Relaxed structures: In2Ga2PSb3

In In2Ga2PSb3, every P atom was replaced by N or As. Each began in the structure of In2Ga2PSb3, and the atoms and the lattice relaxed within its symmetry.

In2Ga2PSb3 (R-3m), relaxed in PBEsol (our DFT code):
{"group": "R-3m", "cell": {"a": 3.951, "c": 41.656}, "sites": [["Ga", "6c", 0, 0, 0.1249], ["In", "6c", 0, 0, 0.3693], ["P", "3a", 0, 0, 0], ["Sb", "3b", 0, 0, 0.5], ["Sb", "6c", 0, 0, 0.2471]]}

In2Ga2PSb3 (R-3m), relaxed in LDA (VASP):
{"group": "R-3m", "cell": {"a": 3.935, "c": 41.072}, "sites": [["Ga", "6c", 0, 0, 0.1249], ["In", "6c", 0, 0, 0.3695], ["P", "3a", 0, 0, 0], ["Sb", "3b", 0, 0, 0.5], ["Sb", "6c", 0, 0, 0.247]]}

In2Ga2PSb3 (R-3m), relaxed in optPBE-vdW (VASP):
{"group": "R-3m", "cell": {"a": 4.063, "c": 42.494}, "sites": [["Ga", "6c", 0, 0, 0.1247], ["In", "6c", 0, 0, 0.3691], ["P", "3a", 0, 0, 0], ["Sb", "3b", 0, 0, 0.5], ["Sb", "6c", 0, 0, 0.2467]]}

In2Ga2PSb3 (R-3m), relaxed in r2SCAN+D3(BJ)-ATM (our DFT code):
{"group": "R-3m", "cell": {"a": 3.98, "c": 41.39}, "sites": [["Ga", "6c", 0, 0, 0.1246], ["In", "6c", 0, 0, 0.3695], ["P", "3a", 0, 0, 0], ["Sb", "3b", 0, 0, 0.5], ["Sb", "6c", 0, 0, 0.2469]]}

In2Ga2PSb3 (R-3m), relaxed in HSE06 (our DFT code):
{"group": "R-3m", "cell": {"a": 4.01, "c": 41.227}, "sites": [["Ga", "6c", 0, 0, 0.1247], ["In", "6c", 0, 0, 0.3694], ["P", "3a", 0, 0, 0], ["Sb", "3b", 0, 0, 0.5], ["Sb", "6c", 0, 0, 0.2468]]}

In2Ga2PSb3 (R-3m), relaxed in HSE12s (our DFT code):
{"group": "R-3m", "cell": {"a": 4.008, "c": 41.209}, "sites": [["Ga", "6c", 0, 0, 0.1247], ["In", "6c", 0, 0, 0.3694], ["P", "3a", 0, 0, 0], ["Sb", "3b", 0, 0, 0.5], ["Sb", "6c", 0, 0, 0.2469]]}

In2Ga2NSb3 (R-3m), unstable to distortion according to a learned potential, relaxed in PBEsol (our DFT code):
{"group": "R-3m", "cell": {"a": 3.737, "c": 42.228}, "sites": [["Ga", "6c", 0, 0, 0.1231], ["In", "6c", 0, 0, 0.3621], ["N", "3a", 0, 0, 0], ["Sb", "3b", 0, 0, 0.5], ["Sb", "6c", 0, 0, 0.2512]]}

In2Ga2NSb3 (R-3m), unstable to distortion according to a learned potential, relaxed in optPBE-vdW (VASP):
{"group": "R-3m", "cell": {"a": 3.834, "c": 43.253}, "sites": [["Ga", "6c", 0, 0, 0.1231], ["In", "6c", 0, 0, 0.362], ["N", "3a", 0, 0, 0], ["Sb", "3b", 0, 0, 0.5], ["Sb", "6c", 0, 0, 0.2507]]}

In2Ga2NSb3 (R-3m), unstable to distortion according to a learned potential, relaxed in r2SCAN+D3(BJ)-ATM (our DFT code):
{"group": "R-3m", "cell": {"a": 3.773, "c": 41.639}, "sites": [["Ga", "6c", 0, 0, 0.1228], ["In", "6c", 0, 0, 0.3626], ["N", "3a", 0, 0, 0], ["Sb", "3b", 0, 0, 0.5], ["Sb", "6c", 0, 0, 0.2512]]}

In2Ga2NSb3 (R-3m), unstable to distortion according to a learned potential, relaxed in HSE06 (our DFT code):
{"group": "R-3m", "cell": {"a": 3.746, "c": 42.681}, "sites": [["Ga", "6c", 0, 0, 0.1233], ["In", "6c", 0, 0, 0.362], ["N", "3a", 0, 0, 0], ["Sb", "3b", 0, 0, 0.5], ["Sb", "6c", 0, 0, 0.2512]]}

In2Ga2NSb3 (R-3m), unstable to distortion according to a learned potential, relaxed in HSE12s (our DFT code):
{"group": "R-3m", "cell": {"a": 3.743, "c": 42.572}, "sites": [["Ga", "6c", 0, 0, 0.1232], ["In", "6c", 0, 0, 0.3619], ["N", "3a", 0, 0, 0], ["Sb", "3b", 0, 0, 0.5], ["Sb", "6c", 0, 0, 0.2514]]}

In2Ga2NSb3 (R-3m), unstable to distortion according to a learned potential, relaxed in LDA (CP2K):
{"group": "R-3m", "cell": {"a": 3.738, "c": 41.559}, "sites": [["Ga", "6c", 0, 0, 0.1229], ["In", "6c", 0, 0, 0.3623], ["N", "3a", 0, 0, 0], ["Sb", "3b", 0, 0, 0.5], ["Sb", "6c", 0, 0, 0.2512]]}

In2Ga2AsSb3 (R-3m), unstable to distortion according to a learned potential, relaxed in PBEsol (our DFT code):
{"group": "R-3m", "cell": {"a": 4.037, "c": 40.933}, "sites": [["As", "3a", 0, 0, 0], ["Ga", "6c", 0, 0, 0.1255], ["In", "6c", 0, 0, 0.3716], ["Sb", "3b", 0, 0, 0.5], ["Sb", "6c", 0, 0, 0.2458]]}

In2Ga2AsSb3 (R-3m), unstable to distortion according to a learned potential, relaxed in LDA (VASP):
{"group": "R-3m", "cell": {"a": 4.008, "c": 40.583}, "sites": [["As", "3a", 0, 0, 0], ["Ga", "6c", 0, 0, 0.1255], ["In", "6c", 0, 0, 0.3717], ["Sb", "3b", 0, 0, 0.5], ["Sb", "6c", 0, 0, 0.2459]]}

In2Ga2AsSb3 (R-3m), unstable to distortion according to a learned potential, relaxed in optPBE-vdW (VASP):
{"group": "R-3m", "cell": {"a": 4.151, "c": 41.842}, "sites": [["As", "3a", 0, 0, 0], ["Ga", "6c", 0, 0, 0.1253], ["In", "6c", 0, 0, 0.3715], ["Sb", "3b", 0, 0, 0.5], ["Sb", "6c", 0, 0, 0.2455]]}

In2Ga2AsSb3 (R-3m), unstable to distortion according to a learned potential, relaxed in r2SCAN+D3(BJ)-ATM (our DFT code):
{"group": "R-3m", "cell": {"a": 4.047, "c": 41.035}, "sites": [["As", "3a", 0, 0, 0], ["Ga", "6c", 0, 0, 0.1252], ["In", "6c", 0, 0, 0.3716], ["Sb", "3b", 0, 0, 0.5], ["Sb", "6c", 0, 0, 0.246]]}

In2Ga2AsSb3 (R-3m), unstable to distortion according to a learned potential, relaxed in HSE06 (our DFT code):
{"group": "R-3m", "cell": {"a": 4.061, "c": 41.223}, "sites": [["As", "3a", 0, 0, 0], ["Ga", "6c", 0, 0, 0.1253], ["In", "6c", 0, 0, 0.3714], ["Sb", "3b", 0, 0, 0.5], ["Sb", "6c", 0, 0, 0.2459]]}

In2Ga2AsSb3 (R-3m), unstable to distortion according to a learned potential, relaxed in HSE12s (our DFT code):
{"group": "R-3m", "cell": {"a": 4.06, "c": 41.201}, "sites": [["As", "3a", 0, 0, 0], ["Ga", "6c", 0, 0, 0.1253], ["In", "6c", 0, 0, 0.3714], ["Sb", "3b", 0, 0, 0.5], ["Sb", "6c", 0, 0, 0.246]]}

In2Ga2AsSb3 (R-3m), held on the lattice of In2Ga2PSb3, relaxed in r2SCAN (our DFT code):
{"group": "R-3m", "cell": {"a": 4.001, "c": 41.585}, "sites": [["As", "3a", 0, 0, 0], ["Ga", "6c", 0, 0, 0.1251], ["In", "6c", 0, 0, 0.3714], ["Sb", "3b", 0, 0, 0.5], ["Sb", "6c", 0, 0, 0.2461]]}

In2Ga2AsSb3 (R-3m), held on the lattice of In2Ga2PSb3, relaxed in PBEsol (our DFT code):
{"group": "R-3m", "cell": {"a": 3.952, "c": 41.628}, "sites": [["As", "3a", 0, 0, 0], ["Ga", "6c", 0, 0, 0.1255], ["In", "6c", 0, 0, 0.3715], ["Sb", "3b", 0, 0, 0.5], ["Sb", "6c", 0, 0, 0.2462]]}

In2Ga2AsSb3 (R-3m), held on the lattice of In2Ga2PSb3, relaxed in optPBE-vdW (VASP):
{"group": "R-3m", "cell": {"a": 4.064, "c": 42.49}, "sites": [["As", "3a", 0, 0, 0], ["Ga", "6c", 0, 0, 0.1254], ["In", "6c", 0, 0, 0.3714], ["Sb", "3b", 0, 0, 0.5], ["Sb", "6c", 0, 0, 0.2459]]}

In2Ga2AsSb3 (R-3m), held on the lattice of In2Ga2PSb3, relaxed in r2SCAN+D3(BJ)-ATM (our DFT code):
{"group": "R-3m", "cell": {"a": 3.98, "c": 41.387}, "sites": [["As", "3a", 0, 0, 0], ["Ga", "6c", 0, 0, 0.1252], ["In", "6c", 0, 0, 0.3715], ["Sb", "3b", 0, 0, 0.5], ["Sb", "6c", 0, 0, 0.2461]]}

In2Ga2AsSb3 (R-3m), held on the lattice of In2Ga2PSb3, relaxed in HSE06 (our DFT code):
{"group": "R-3m", "cell": {"a": 4.01, "c": 41.237}, "sites": [["As", "3a", 0, 0, 0], ["Ga", "6c", 0, 0, 0.1254], ["In", "6c", 0, 0, 0.3715], ["Sb", "3b", 0, 0, 0.5], ["Sb", "6c", 0, 0, 0.2461]]}

In2Ga2AsSb3 (R-3m), held on the lattice of In2Ga2PSb3, relaxed in HSE12s (our DFT code):
{"group": "R-3m", "cell": {"a": 4.008, "c": 41.221}, "sites": [["As", "3a", 0, 0, 0], ["Ga", "6c", 0, 0, 0.1253], ["In", "6c", 0, 0, 0.3715], ["Sb", "3b", 0, 0, 0.5], ["Sb", "6c", 0, 0, 0.2461]]}

In2Ga2AsSb3 (R-3m), held on the lattice of In2Ga2PSb3, relaxed in LDA (CP2K):
{"group": "R-3m", "cell": {"a": 3.948, "c": 41.049}, "sites": [["As", "3a", 0, 0, 0], ["Ga", "6c", 0, 0, 0.1254], ["In", "6c", 0, 0, 0.3716], ["Sb", "3b", 0, 0, 0.5], ["Sb", "6c", 0, 0, 0.2462]]}
